Relaxed structures: YNiBi

In strained YNiBi, one Bi atom in 8 was replaced by Se or Pb. All runs used one cell of 24 atoms, in which the atoms and the lattice normal to the strained plane relaxed.

YNiBi (I-4m2), under +2% of biaxial strain in the (001) plane, relaxed in PBEsol (VASP):
{"group": "I-4m2", "cell": {"a": 4.609, "c": 6.333}, "sites": [["Bi", "2a", 0, 0, 0], ["Ni", "2d", 0, 0.5, 0.75], ["Y", "2b", 0, 0, 0.5]]}

Se substituting for Bi in YNiBi (I-4m2), under +2% of biaxial strain in the (001) plane, 1 in 8, relaxed in PBEsol (VASP):
{"group": "I-4m2", "cell": {"a": 9.217, "c": 12.562}, "sites": [["Bi", "2b", 0, 0, 0.5], ["Bi", "4f", 0, 0.5, 0.5014], ["Bi", "8h", 0.2486, 0.2514, 0.75], ["Ni", "8i", 0, 0.2486, 0.6251], ["Ni", "8i", 0, 0.2511, 0.1249], ["Se", "2a", 0, 0, 0], ["Y", "2c", 0, 0.5, 0.25], ["Y", "2d", 0, 0.5, 0.75], ["Y", "4e", 0, 0, 0.245], ["Y", "8g", 0.248, 0.248, 0]]}

Pb substituting for Bi in YNiBi (I-4m2), under +2% of biaxial strain in the (001) plane, 1 in 8, relaxed in PBEsol (VASP):
{"group": "I-4m2", "cell": {"a": 9.217, "c": 12.665}, "sites": [["Bi", "2b", 0, 0, 0.5], ["Bi", "4f", 0, 0.5, 0.0003], ["Bi", "8h", 0.2498, 0.2502, 0.25], ["Ni", "8i", 0, 0.2506, 0.1253], ["Ni", "8i", 0, 0.2509, 0.6255], ["Pb", "2a", 0, 0, 0], ["Y", "2c", 0, 0.5, 0.25], ["Y", "2d", 0, 0.5, 0.75], ["Y", "4e", 0, 0, 0.2484], ["Y", "8g", 0.2481, 0.2481, 0]]}
